Relaxed structures: Y4Ir7Ge6

One point defect at a time was put into Y4Ir7Ge6: Ge vacancy; Ir-on-Y antisite; Ge-on-Ir antisite (4-fold site). The perfect cell has 34 atoms. Its lattice was held, and the atoms relaxed.

A neutral Ge vacancy in Y4Ir7Ge6 (Im-3m), 34-atom cell, relaxed in r2SCAN:
{"group": "P4mm", "cell": {"a": 8.36, "c": 8.36}, "sites": [["Ge", "1a", 0, 0, 0.6695], ["Ge", "1b", 0.5, 0.5, 0.1897], ["Ge", "1b", 0.5, 0.5, 0.8294], ["Ge", "4e", 0, 0.3194, 0.9955], ["Ge", "4f", 0.1817, 0.5, 0.4968], ["Ir", "1a", 0, 0, 0.9722], ["Ir", "1b", 0.5, 0.5, 0.5052], ["Ir", "2c", 0, 0.5, 0.2503], ["Ir", "2c", 0, 0.5, 0.7485], ["Ir", "4e", 0, 0.2476, 0.5044], ["Ir", "4f", 0.2495, 0.5, 0.0065], ["Y", "4d", 0.2357, 0.2357, 0.2524], ["Y", "4d", 0.2537, 0.2537, 0.749]]}

A neutral Ge vacancy in Y4Ir7Ge6 (Im-3m), 34-atom cell, relaxed in PBEsol:
{"group": "P4mm", "cell": {"a": 8.303, "c": 8.303}, "sites": [["Ge", "1a", 0, 0, 0.6742], ["Ge", "1b", 0.5, 0.5, 0.1927], ["Ge", "1b", 0.5, 0.5, 0.8279], ["Ge", "4e", 0, 0.3174, 0.9948], ["Ge", "4f", 0.1837, 0.5, 0.4957], ["Ir", "1a", 0, 0, 0.9764], ["Ir", "1b", 0.5, 0.5, 0.5067], ["Ir", "2c", 0, 0.5, 0.2498], ["Ir", "2c", 0, 0.5, 0.7476], ["Ir", "4e", 0, 0.2471, 0.5048], ["Ir", "4f", 0.2495, 0.5, 0.007], ["Y", "4d", 0.2341, 0.2341, 0.2515], ["Y", "4d", 0.2544, 0.2544, 0.7486]]}

A neutral Ir-on-Y antisite in Y4Ir7Ge6 (Im-3m), 34-atom cell, relaxed in r2SCAN:
{"group": "R3m", "cell": {"a": 11.822, "c": 14.479}, "sites": [["Ge", "9b", 0.1, 0.2, 0.3951], ["Ge", "9b", 0.1092, 0.2183, 0.8931], ["Ge", "9b", 0.2082, 0.1041, 0.1079], ["Ge", "9b", 0.2169, 0.1084, 0.6117], ["Ir", "3a", 0, 0, 0.2064], ["Ir", "3a", 0, 0, 0.5099], ["Ir", "3a", 0, 0, 0.9926], ["Ir", "18c", 0.0009, 0.2412, 0.2543], ["Ir", "18c", 0.0811, 0.4136, 0.4187], ["Y", "3a", 0, 0, 0.7542], ["Y", "9b", 0.0008, 0.5004, 0.7523], ["Y", "9b", 0.1673, 0.3347, 0.5854]]}

A neutral Ir-on-Y antisite in Y4Ir7Ge6 (Im-3m), 34-atom cell, relaxed in PBEsol:
{"group": "R3m", "cell": {"a": 11.743, "c": 14.382}, "sites": [["Ge", "9b", 0.0988, 0.1975, 0.3953], ["Ge", "9b", 0.1084, 0.2168, 0.8938], ["Ge", "9b", 0.2065, 0.1032, 0.107], ["Ge", "9b", 0.2161, 0.108, 0.6106], ["Ir", "3a", 0, 0, 0.2118], ["Ir", "3a", 0, 0, 0.5107], ["Ir", "3a", 0, 0, 0.9931], ["Ir", "18c", 0.0006, 0.2408, 0.254], ["Ir", "18c", 0.0811, 0.4134, 0.4187], ["Y", "3a", 0, 0, 0.753], ["Y", "9b", 0.0012, 0.5006, 0.7521], ["Y", "9b", 0.1671, 0.3342, 0.5852]]}

A neutral Ge-on-Ir antisite (4-fold site) in Y4Ir7Ge6 (Im-3m), 34-atom cell, relaxed in r2SCAN:
{"group": "P-4m2", "cell": {"a": 8.36, "c": 8.36}, "sites": [["Ge", "1a", 0, 0, 0], ["Ge", "2g", 0, 0.5, 0.5775], ["Ge", "2g", 0, 0.5, 0.9323], ["Ge", "4j", 0, 0.191, 0.2672], ["Ge", "4k", 0.3221, 0.5, 0.2511], ["Ir", "1b", 0.5, 0.5, 0], ["Ir", "1c", 0.5, 0.5, 0.5], ["Ir", "1d", 0, 0, 0.5], ["Ir", "2g", 0, 0.5, 0.2559], ["Ir", "4j", 0, 0.2393, 0.7607], ["Ir", "4k", 0.2463, 0.5, 0.7516], ["Y", "4h", 0.2543, 0.2543, 0], ["Y", "4i", 0.2534, 0.2534, 0.5]]}

A neutral Ge-on-Ir antisite (4-fold site) in Y4Ir7Ge6 (Im-3m), 34-atom cell, relaxed in PBEsol:
{"group": "P-4m2", "cell": {"a": 8.303, "c": 8.303}, "sites": [["Ge", "1a", 0, 0, 0], ["Ge", "2g", 0, 0.5, 0.5746], ["Ge", "2g", 0, 0.5, 0.9341], ["Ge", "4j", 0, 0.1922, 0.2664], ["Ge", "4k", 0.3197, 0.5, 0.2511], ["Ir", "1b", 0.5, 0.5, 0], ["Ir", "1c", 0.5, 0.5, 0.5], ["Ir", "1d", 0, 0, 0.5], ["Ir", "2g", 0, 0.5, 0.255], ["Ir", "4j", 0, 0.2403, 0.7594], ["Ir", "4k", 0.2466, 0.5, 0.7518], ["Y", "4h", 0.254, 0.254, 0], ["Y", "4i", 0.2532, 0.2532, 0.5]]}
